Relaxed structures: In2Al5AsSb6

One point defect at a time was put into In2Al5AsSb6: In-on-Al antisite (site 2 of 5); As-on-In antisite (next to 2 As and 2 Sb); O interstitial. The perfect cell has 28 atoms. Its lattice was held, and the atoms relaxed.

In2Al5AsSb6 (Imm2), relaxed in HSE06:
{"group": "Imm2", "cell": {"a": 4.383, "b": 4.398, "c": 43.473}, "sites": [["Al", "2b", 0, 0.5, 0.1453], ["Al", "2b", 0, 0.5, 0.2863], ["Al", "2b", 0, 0.5, 0.5748], ["Al", "2b", 0, 0.5, 0.7158], ["Al", "2b", 0, 0.5, 0.8565], ["As", "2a", 0, 0, 0.3861], ["In", "2b", 0, 0.5, 0], ["In", "2b", 0, 0.5, 0.4211], ["Sb", "2a", 0, 0, 0.1101], ["Sb", "2a", 0, 0, 0.2511], ["Sb", "2a", 0, 0, 0.54], ["Sb", "2a", 0, 0, 0.6806], ["Sb", "2a", 0, 0, 0.8215], ["Sb", "2a", 0, 0, 0.9607]]}

In2Al5AsSb6 (Imm2), relaxed in PBEsol:
{"group": "Imm2", "cell": {"a": 4.377, "b": 4.389, "c": 43.272}, "sites": [["Al", "2a", 0, 0, 0.1453], ["Al", "2a", 0, 0, 0.2864], ["Al", "2a", 0, 0, 0.5746], ["Al", "2a", 0, 0, 0.7159], ["Al", "2a", 0, 0, 0.8567], ["As", "2b", 0, 0.5, 0.3861], ["In", "2a", 0, 0, 0.421], ["In", "2a", 0, 0, 0.9999], ["Sb", "2b", 0, 0.5, 0.1101], ["Sb", "2b", 0, 0.5, 0.2512], ["Sb", "2b", 0, 0.5, 0.5398], ["Sb", "2b", 0, 0.5, 0.6807], ["Sb", "2b", 0, 0.5, 0.8217], ["Sb", "2b", 0, 0.5, 0.9606]]}

In2Al5AsSb6 (Imm2), relaxed in r2SCAN:
{"group": "Imm2", "cell": {"a": 4.39, "b": 4.403, "c": 43.496}, "sites": [["Al", "2a", 0, 0, 0.1454], ["Al", "2a", 0, 0, 0.2864], ["Al", "2a", 0, 0, 0.5748], ["Al", "2a", 0, 0, 0.7159], ["Al", "2a", 0, 0, 0.8566], ["As", "2b", 0, 0.5, 0.386], ["In", "2a", 0, 0, 0.421], ["In", "2a", 0, 0, 0], ["Sb", "2b", 0, 0.5, 0.1102], ["Sb", "2b", 0, 0.5, 0.2512], ["Sb", "2b", 0, 0.5, 0.54], ["Sb", "2b", 0, 0.5, 0.6807], ["Sb", "2b", 0, 0.5, 0.8216], ["Sb", "2b", 0, 0.5, 0.9606]]}

A neutral In-on-Al antisite (site 2 of 5) in In2Al5AsSb6 (Imm2), 28-atom cell, relaxed in HSE06:
28
Lattice="-4.398 4.383 0 -4.398 -4.383 0 2.199 2.1915 21.7363" pbc="T T T"
In -4.398 0 0.021
In 0 0 0.007
Sb -4.396 -2.197 1.737
Sb -4.4 2.197 1.737
Al -2.199 -2.191 3.24
Al -2.199 2.191 3.235
Sb -6.588 -0.001 4.763
Sb -2.208 0.001 4.763
Al -4.398 0 6.298
Al 0 0 6.263
Sb -4.398 -2.21 7.804
Sb -4.398 2.21 7.804
Al -2.199 -2.191 9.322
Al -2.199 2.191 9.322
Sb -6.512 0 10.835
Sb -2.284 0 10.835
Al -4.398 0 12.449
In 0 0 12.444
Sb -4.398 2.11 14.06
Sb 0 2.273 14.06
Al -2.199 -2.191 15.557
Al -2.199 2.191 15.559
As -2.18 -0.001 16.833
As -2.218 4.384 16.833
In -4.398 0 18.322
In 0 0 18.362
Sb -4.393 2.18 20.053
Sb -0.005 2.203 20.053

A neutral In-on-Al antisite (site 2 of 5) in In2Al5AsSb6 (Imm2), 28-atom cell, relaxed in PBEsol:
28
Lattice="-4.389 4.3772 0 -4.389 -4.3772 0 2.1945 2.1886 21.636" pbc="T T T"
In -4.389 0 0.013
In 0 0 0.002
Sb -4.386 -2.194 1.722
Sb -4.392 2.194 1.722
Al -2.194 -2.189 3.221
Al -2.194 2.189 3.214
Sb -6.573 -0.002 4.739
Sb -2.205 0.002 4.739
Al 0 0 6.231
Al -4.389 0 6.271
Sb -4.388 -2.208 7.77
Sb -4.389 2.208 7.77
Al -2.194 -2.189 9.283
Al -2.194 2.189 9.282
Sb -6.5 0 10.79
Sb -2.278 0 10.79
Al -4.389 0 12.398
In 0 0 12.394
Sb -4.389 2.108 14.002
Sb 0 2.269 14.002
Al -2.194 -2.189 15.495
Al -2.194 2.189 15.496
As -2.173 -0.001 16.754
As -2.216 4.378 16.754
In -4.389 0 18.228
In 0 0 18.277
Sb -4.385 2.174 19.954
Sb -0.003 2.203 19.954

A neutral In-on-Al antisite (site 2 of 5) in In2Al5AsSb6 (Imm2), 28-atom cell, relaxed in r2SCAN:
28
Lattice="-4.4027 4.3896 0 -4.4027 -4.3896 0 2.2014 2.1948 21.748" pbc="T T T"
In -4.403 0 0.018
In 0 0 0.005
Sb -4.4 -2.2 1.739
Sb -4.405 2.2 1.739
Al -2.201 -2.195 3.242
Al -2.201 2.195 3.236
Sb -6.595 -0.001 4.766
Sb -2.21 0.001 4.766
Al -4.403 0 6.303
Al 0 0 6.267
Sb -4.402 -2.213 7.81
Sb -4.403 2.213 7.81
Al -2.201 -2.195 9.33
Al -2.201 2.195 9.329
Sb -6.518 0 10.843
Sb -2.287 0 10.843
Al -4.403 0 12.459
In 0 0 12.455
Sb -4.402 2.112 14.072
Sb 0 2.277 14.072
Al -2.201 -2.195 15.569
Al -2.201 2.195 15.571
As -2.181 -0.001 16.836
As -2.222 4.39 16.836
In -4.403 0 18.324
In 0 0 18.367
Sb -4.399 2.183 20.058
Sb -0.004 2.207 20.058

A neutral As-on-In antisite (next to 2 As and 2 Sb) in In2Al5AsSb6 (Imm2), 28-atom cell, relaxed in HSE06:
28
Lattice="-4.398 4.383 0 -4.398 -4.383 0 2.199 2.1915 21.7363" pbc="T T T"
In -4.398 0 -0.001
In 0 0 -0.001
Sb -4.409 -2.192 1.736
Sb -4.387 2.192 1.736
Al -2.199 -2.191 3.245
Al -2.199 2.191 3.261
Sb -6.597 0.004 4.788
Sb -2.199 -0.004 4.788
Al -4.398 0 6.322
Al 0 0 6.321
Sb -4.399 -2.192 7.856
Sb -4.397 2.192 7.856
Al -2.199 -2.191 9.387
Al -2.199 2.191 9.389
Sb -2.201 -0.001 10.922
Sb -2.197 4.384 10.922
Al 0 0 12.449
Al -4.398 0 12.459
Sb -4.398 2.194 13.987
Sb 0 2.189 13.987
Al -2.199 -2.191 15.508
Al -2.199 2.191 15.508
As -2.23 0 16.783
As -2.168 4.383 16.783
In -4.398 0 18.292
As 0 0 18.27
Sb 0 2.143 20.007
Sb -4.398 2.24 20.007

A neutral As-on-In antisite (next to 2 As and 2 Sb) in In2Al5AsSb6 (Imm2), 28-atom cell, relaxed in PBEsol:
28
Lattice="-4.389 4.3772 0 -4.389 -4.3772 0 2.1945 2.1886 21.636" pbc="T T T"
Sb -4.402 -2.189 1.719
Sb -4.376 2.189 1.719
Al -2.194 -2.189 3.221
Al -2.194 2.189 3.242
Sb -6.583 0.006 4.762
Sb -2.195 -0.006 4.762
Al -4.389 0 6.291
Al 0 0 6.291
Sb -4.391 -2.189 7.821
Sb -4.387 2.189 7.821
Al -2.194 -2.189 9.346
Al -2.194 2.189 9.35
Sb -2.195 -0.001 10.878
Sb -2.194 4.378 10.878
Al -4.389 0 12.407
Al 0 0 12.403
Sb -4.389 2.188 13.933
Sb 0 2.189 13.933
Al -2.194 -2.189 15.449
Al -2.194 2.189 15.449
As -2.22 0 16.708
As -2.169 4.377 16.708
In -4.389 0 18.209
As 0 0 18.177
Sb 0 2.141 19.907
Sb -4.389 2.237 19.907
In -2.194 -2.189 21.626
In -2.194 2.189 21.626

A neutral As-on-In antisite (next to 2 As and 2 Sb) in In2Al5AsSb6 (Imm2), 28-atom cell, relaxed in r2SCAN:
28
Lattice="-4.4027 4.3896 0 -4.4027 -4.3896 0 2.2014 2.1948 21.748" pbc="T T T"
In -4.403 0 -0.002
Sb -4.414 -2.195 1.739
Sb -4.392 2.195 1.739
Al -2.201 -2.195 3.248
Al -2.201 2.195 3.264
Sb -6.604 0.004 4.792
Sb -2.202 -0.004 4.792
Al -4.403 0 6.328
Al 0 0 6.327
Sb -4.404 -2.195 7.862
Sb -4.401 2.195 7.862
Al -2.201 -2.195 9.394
Al -2.201 2.195 9.397
Sb -2.203 -0.001 10.93
Sb -2.2 4.39 10.93
Al -4.403 0 12.469
Al 0 0 12.459
Sb -4.403 2.197 13.997
Sb 0 2.192 13.997
Al -2.201 -2.195 15.519
Al -2.201 2.195 15.519
As -2.237 0 16.782
As -2.165 4.39 16.782
In -4.403 0 18.298
As 0 0 18.273
Sb 0 2.148 20.015
Sb -4.403 2.241 20.015
In 2.201 2.195 21.745

A neutral O interstitial in In2Al5AsSb6 (Imm2), 28-atom cell, relaxed in HSE06:
29
Lattice="-4.398 4.383 0 -4.398 -4.383 0 2.199 2.1915 21.7363" pbc="T T T"
Sb -4.31 -2.454 1.646
Sb -4.473 1.897 1.608
Al -2.207 2.035 2.962
Al -2.171 -2.059 3.202
O -6.744 -0.79 3.583
Sb -2.164 0.096 4.77
Sb -6.585 0.441 5.059
Al -4.297 0.035 6.375
Al -0.058 0.064 6.41
Sb -4.411 -2.138 7.93
Sb -4.379 2.227 7.902
Al -6.587 2.189 9.419
Al -2.204 2.225 9.45
Sb -2.192 -0.002 10.932
Sb -2.2 4.396 10.965
Al -4.387 -0.044 12.46
Al -4.403 4.351 12.471
Sb -4.395 2.14 13.968
Sb 0 2.148 13.986
Al -6.587 2.109 15.483
Al -2.206 2.11 15.484
As -2.184 -0.092 16.749
As -2.211 4.29 16.746
In -4.399 -0.155 18.227
In -4.393 4.296 18.286
Sb -4.411 2.032 19.906
Sb 0.006 2.086 20.01
In -2.257 1.901 21.632
In -2.146 6.307 21.668

A neutral O interstitial in In2Al5AsSb6 (Imm2), 28-atom cell, relaxed in PBEsol:
29
Lattice="-4.389 4.3772 0 -4.389 -4.3772 0 2.1945 2.1886 21.636" pbc="T T T"
Sb -4.461 1.853 1.586
Sb -4.281 -2.444 1.667
Al -2.207 2.091 2.934
Al -2.128 -2.015 3.193
O -6.9 -0.705 3.49
Sb -2.111 0.149 4.743
Sb -6.555 0.456 5.033
Al -4.258 -0.014 6.31
Al -0.028 0.052 6.398
Sb -4.381 2.184 7.84
Sb -4.399 -2.146 7.907
Al -6.567 2.173 9.379
Al -2.214 2.209 9.4
Sb -2.18 -0.011 10.883
Sb -2.198 4.377 10.918
Al -4.375 -0.058 12.403
Al -4.393 4.34 12.426
Sb -4.387 2.125 13.908
Sb 0.003 2.142 13.937
Al -6.569 2.102 15.428
Al -2.204 2.098 15.424
As -2.173 -0.093 16.683
As -2.21 4.278 16.671
In -4.394 -0.151 18.139
In -4.377 4.306 18.216
Sb -4.422 2.034 19.814
Sb 0.02 2.101 19.932
In -2.257 1.86 21.506
In -2.141 6.29 21.602

A neutral O interstitial in In2Al5AsSb6 (Imm2), 28-atom cell, relaxed in r2SCAN:
29
Lattice="-4.4027 4.3896 0 -4.4027 -4.3896 0 2.2014 2.1948 21.748" pbc="T T T"
Sb -4.482 1.888 1.612
Sb -4.309 -2.459 1.659
Al -2.212 2.057 2.957
Al -2.167 -2.046 3.212
O -6.787 -0.76 3.548
Sb -2.157 0.118 4.773
Sb -6.588 0.442 5.058
Al -4.297 0.022 6.371
Al -0.05 0.058 6.415
Sb -4.412 -2.147 7.935
Sb -4.388 2.22 7.901
Al -6.593 2.187 9.428
Al -2.208 2.222 9.452
Sb -2.193 -0.006 10.941
Sb -2.202 4.395 10.972
Al -4.392 -0.047 12.47
Al -4.407 4.354 12.482
Sb -4.4 2.139 13.98
Sb 0.001 2.149 13.999
Al -6.593 2.111 15.498
Al -2.209 2.112 15.498
As -2.186 -0.092 16.756
As -2.214 4.295 16.751
In -4.405 -0.154 18.234
In -4.397 4.308 18.296
Sb -4.419 2.037 19.915
Sb 0.01 2.095 20.025
In -2.261 1.893 21.64
In -2.146 6.311 21.689
